Tetragonal Mg4SnS3Te2 from first principles

Mg4SnS3Te2 was built from Pb4SnS3Te2 (I4mm; itself made from Pb4SnS5 by substitution) by replacing Pb by Mg.

The geometry is from LDA (VASP, 500 eV cutoff) under symmetry constraints. Single-point runs followed with TPSS (VASP). Values from the machine-learned potential SevenNet-l3i5 follow a separate relaxation.

Computing times, on virtual CPUs of a shared server
Method | k-points | One run
LDA (VASP) | 9×9×9 | 3.1 min on 2 CPUs
TPSS (VASP) | 9×9×9 | 6.1 min on 2 CPUs
SevenNet-l3i5 | n/a | under 1 s on 1 CPU
One run is the wall time to compute the 10-atom cell from scratch, at fixed geometry with those k-points, plus any analysis of its bands, orbitals and charges, which differs between methods.

A machine-learned potential finds that this structure, once disturbed, distorts and gains at least 9 meV per atom. Spin-orbit coupling is left out of the properties listed below, though the crystal holds Te. The formation energy's elemental references include the S8 molecule.

Property | Method and value
Band gap (eV) | LDA gives 0.00, TPSS gives 0.15
Formation energy (eV/atom) | LDA gives −1.012, SevenNet-l3i5 gives −0.920
Volume per atom (Å³) | LDA gives 21.69, SevenNet-l3i5 gives 22.99

It has no band gap in LDA.

At 0 K, SevenNet-l3i5 finds it unstable, with imaginary vibration at the zone centre (down to 74i cm⁻¹).

The crystal is tetragonal (I4mm). Its primitive cell in POSCAR format:
Mg4SnS3Te2
1.0
-3.9481 0 0
0 -3.9481 0
-1.974 1.974 13.9134
S Sn Te Mg
3 1 2 4
Direct
0.5089 0.4911 0.9821
0.6925 0.3075 0.6149
0.1051 0.8949 0.7897
0.007 0.993 0.986
0.896 0.104 0.2079
0.2961 0.7039 0.4079
0.4147 0.5853 0.1705
0.7823 0.2177 0.4354
0.1938 0.8062 0.6124
0.6034 0.3966 0.7932

Sn has 5 S at 2.73 to 2.79 and 1 Te at 3.09 Å.